Tetragonal Hf8TiFe11 from first principles

The starting structure is that of Hf9Ni11 (I4/m), with Ni replaced by Fe, and the Hf on one of its sites replaced by Ti.

Method
VASP relaxed the atoms and the lattice in PBE, with PBE PAW potentials (Ti_pv, Fe_pv, Hf_pv), a 520 eV cutoff, Gaussian smearing of 0.1 eV and 5×5×5 k-points along the computed cell's own vectors. The spins are collinear and spin–orbit coupling is left out, so no moment has an orbital part. An atom's moment is the part within a sphere round it, so the atoms' moments needn't add up to the cell's. In a test, such moments on V to Ni lay typically 0.2 to 0.4 μB from measured ordered moments.

Computing times, on virtual CPUs of a shared Intel Xeon server
Method | k-points | Work | Runs | Total CPU time
PBE (VASP) | 5×5×5 | 1 cell of 20 atoms, relaxed | 4 | 7.8 h
A total includes any relaxation, mostly from another method's geometry, and further runs for band edges, spin states, other properties or references, whose cells and meshes can differ.

The PBE formation energy is against the pure elements, each relaxed by the same method, and has no fitted corrections. In a test on known compounds, such values lay typically 0.05 eV per atom from measured enthalpies, and over 0.18 in one case of ten. It doesn't show whether the crystal is stable against other compounds.

Results
Net spin moment of the 20-atom cell: PBE gives 5.16 μB
Formation energy: PBE gives −0.263 eV/atom
Volume: PBE gives 14.77 Å³ per atom

In PBE the state given has parallel spins, and no gap or one of under 0.1 eV. Its spins started with sizes of 3 μB on Fe. The crystal was first relaxed from a start with parallel spins, and two other patterns of signs were then tried at that geometry. Both ended with much the same moments as the first. An order that wasn't tried may lie lower. The relaxation kept the symmetry of the atoms and their starting spins. Any distortions of under 0.02 Å were then averaged out.

Structure
The crystal is tetragonal (I4/m). Its 20-atom cell in JSON:
{"lattice_angstrom": [[-4.8725, 4.8725, 3.1112], [4.8725, -4.8725, 3.1112], [4.8725, 4.8725, -3.1112]], "species": ["Ti", "Fe", "Fe", "Fe", "Fe", "Fe", "Fe", "Fe", "Fe", "Fe", "Fe", "Fe", "Hf", "Hf", "Hf", "Hf", "Hf", "Hf", "Hf", "Hf"], "fractional": [[0.0, 0.0, 0.0], [0.5, 0.5, 0.0], [0.25, 0.75, 0.5], [0.75, 0.25, 0.5], [0.6555, 0.5588, 0.7074], [0.8514, 0.948, 0.2926], [0.948, 0.6555, 0.0966], [0.5588, 0.8514, 0.9034], [0.3445, 0.4412, 0.2926], [0.1486, 0.052, 0.7074], [0.052, 0.3445, 0.9034], [0.4412, 0.1486, 0.0966], [0.7017, 0.9027, 0.6044], [0.2983, 0.0973, 0.3956], [0.0973, 0.7017, 0.7989], [0.9027, 0.2983, 0.2011], [0.7906, 0.597, 0.3877], [0.2094, 0.403, 0.6123], [0.403, 0.7906, 0.1936], [0.597, 0.2094, 0.8064]]}

Spin moments in μB, in the same order of atoms:
PBE: −0.28 2.92 −0.05 −0.05 0.52 0.52 0.52 0.52 0.52 0.52 0.52 0.52 −0.14 −0.14 −0.14 −0.14 −0.13 −0.13 −0.13 −0.13